LaV4Al8 (I4/mmm)

The starting structure is that of LaCr4Al8 (I4/mmm), with Cr replaced by V.

VASP relaxed the atoms and the lattice in PBE, with PBE PAW potentials (Al, V_pv, La), a 520 eV cutoff, Gaussian smearing of 0.1 eV and 6×6×6 k-points along the computed cell's own vectors. The spins are collinear and spin–orbit coupling is left out, so no moment has an orbital part. An atom's moment is the part within a sphere round it, so the atoms' moments needn't add up to the cell's.

Computing times, on virtual CPUs of a shared Intel Xeon server
Method | k-points | Work | Runs | Total CPU time
PBE (VASP) | 6×6×6 | 1 cell of 13 atoms, relaxed | 7 | 4.1 h
A total includes any relaxation, mostly from another method's geometry, and further runs for band edges, spin states, other properties or references, whose cells and meshes can differ.

The PBE formation energy is against the pure elements, each relaxed by the same method, and has no fitted corrections. In a test on known compounds, such values lay typically 0.05 eV per atom from measured enthalpies, and over 0.18 in one case of ten. It doesn't show whether the crystal is stable against other compounds.

The crystal is tetragonal, I4/mmm (No. 139), with a = 9.242 Å, c = 5.195 Å. These and the sites are of the conventional cell, and the computed one has 13 atoms.

Element | Site | Position | Spin moment in PBE (μB)
Al | 8i | 0, 0.3368, 0 | 0.00
Al | 8j | 0, 0.2349, 1/2 | 0.00
V | 8f | 1/4, 1/4, 1/4 | 0.00
La | 2a | 0, 0, 0 | 0.00

Property | Method and value
Net spin moment of the 13-atom cell | PBE gives 0.00 μB
Formation energy | PBE gives −0.243 eV/atom
Volume | PBE gives 17.07 Å³ per atom

In PBE the state given has no atom with a moment of 0.1 μB or more, and no gap or one of under 0.1 eV. Its spins started with sizes of 2.5 μB on V. The crystal was first relaxed from a start with parallel spins, and two other patterns of signs were then tried at that geometry. Both ended with much the same moments as the first. An order that wasn't tried may lie lower. The relaxation kept the symmetry of the atoms and their starting spins. Any distortions of under 0.02 Å were then averaged out.